Relaxed structures: ZrAgIn2

In ZrAgIn2, every In atom was replaced by Zn, Ga or Cd. Each began in the structure of ZrAgIn2, and the atoms and the lattice relaxed within its symmetry.

ZrAgIn2 (P4/mmm), relaxed in TM (VASP):
{"group": "P4/mmm", "cell": {"a": 4.396, "c": 4.201}, "sites": [["Ag", "1c", 0.5, 0.5, 0], ["In", "2e", 0, 0.5, 0.5], ["Zr", "1a", 0, 0, 0]]}

ZrAgIn2 (P4/mmm), relaxed in LAK (VASP):
{"group": "P4/mmm", "cell": {"a": 4.544, "c": 4.309}, "sites": [["Ag", "1c", 0.5, 0.5, 0], ["In", "2e", 0, 0.5, 0.5], ["Zr", "1a", 0, 0, 0]]}

ZrAgZn2 (P4/mmm), unstable to distortion according to a learned potential, relaxed in PBEsol (our DFT code):
{"group": "P4/mmm", "cell": {"a": 4.271, "c": 3.716}, "sites": [["Ag", "1c", 0.5, 0.5, 0], ["Zn", "2e", 0, 0.5, 0.5], ["Zr", "1a", 0, 0, 0]]}

ZrAgZn2 (P4/mmm), unstable to distortion according to a learned potential, relaxed in TM (VASP):
{"group": "P4/mmm", "cell": {"a": 4.3, "c": 3.685}, "sites": [["Ag", "1c", 0.5, 0.5, 0], ["Zn", "2e", 0, 0.5, 0.5], ["Zr", "1a", 0, 0, 0]]}

ZrAgZn2 (P4/mmm), unstable to distortion according to a learned potential, relaxed in LAK (VASP):
{"group": "P4/mmm", "cell": {"a": 4.577, "c": 3.536}, "sites": [["Ag", "1c", 0.5, 0.5, 0], ["Zn", "2e", 0, 0.5, 0.5], ["Zr", "1a", 0, 0, 0]]}

ZrAgGa2 (P4/mmm), relaxed in PBEsol (our DFT code):
{"group": "P4/mmm", "cell": {"a": 4.181, "c": 3.911}, "sites": [["Ag", "1c", 0.5, 0.5, 0], ["Ga", "2e", 0, 0.5, 0.5], ["Zr", "1a", 0, 0, 0]]}

ZrAgGa2 (P4/mmm), relaxed in TM (VASP):
{"group": "P4/mmm", "cell": {"a": 4.188, "c": 3.919}, "sites": [["Ag", "1c", 0.5, 0.5, 0], ["Ga", "2e", 0, 0.5, 0.5], ["Zr", "1a", 0, 0, 0]]}

ZrAgGa2 (P4/mmm), relaxed in LAK (VASP):
{"group": "P4/mmm", "cell": {"a": 4.294, "c": 4.019}, "sites": [["Ag", "1c", 0.5, 0.5, 0], ["Ga", "2e", 0, 0.5, 0.5], ["Zr", "1a", 0, 0, 0]]}

ZrAgCd2 (P4/mmm), relaxed in PBEsol (our DFT code):
{"group": "P4/mmm", "cell": {"a": 4.242, "c": 4.397}, "sites": [["Ag", "1c", 0.5, 0.5, 0], ["Cd", "2e", 0, 0.5, 0.5], ["Zr", "1a", 0, 0, 0]]}

ZrAgCd2 (P4/mmm), relaxed in TM (VASP):
{"group": "P4/mmm", "cell": {"a": 4.258, "c": 4.404}, "sites": [["Ag", "1c", 0.5, 0.5, 0], ["Cd", "2e", 0, 0.5, 0.5], ["Zr", "1a", 0, 0, 0]]}

ZrAgCd2 (P4/mmm), relaxed in LAK (VASP):
{"group": "P4/mmm", "cell": {"a": 4.476, "c": 4.43}, "sites": [["Ag", "1c", 0.5, 0.5, 0], ["Cd", "2e", 0, 0.5, 0.5], ["Zr", "1a", 0, 0, 0]]}

ZrAgCd2 (P4/mmm), held on the lattice of ZrAgIn2, relaxed in r2SCAN (our DFT code):
{"group": "P4/mmm", "cell": {"a": 4.435, "c": 4.223}, "sites": [["Ag", "1c", 0.5, 0.5, 0], ["Cd", "2e", 0, 0.5, 0.5], ["Zr", "1a", 0, 0, 0]]}

ZrAgCd2 (P4/mmm), held on the lattice of ZrAgIn2, relaxed in PBEsol (our DFT code):
{"group": "P4/mmm", "cell": {"a": 4.39, "c": 4.186}, "sites": [["Ag", "1c", 0.5, 0.5, 0], ["Cd", "2e", 0, 0.5, 0.5], ["Zr", "1a", 0, 0, 0]]}

ZrAgCd2 (P4/mmm), held on the lattice of ZrAgIn2, relaxed in TM (VASP):
{"group": "P4/mmm", "cell": {"a": 4.396, "c": 4.201}, "sites": [["Ag", "1c", 0.5, 0.5, 0], ["Cd", "2e", 0, 0.5, 0.5], ["Zr", "1a", 0, 0, 0]]}

ZrAgCd2 (P4/mmm), held on the lattice of ZrAgIn2, relaxed in LAK (VASP):
{"group": "P4/mmm", "cell": {"a": 4.544, "c": 4.309}, "sites": [["Ag", "1c", 0.5, 0.5, 0], ["Cd", "2e", 0, 0.5, 0.5], ["Zr", "1a", 0, 0, 0]]}
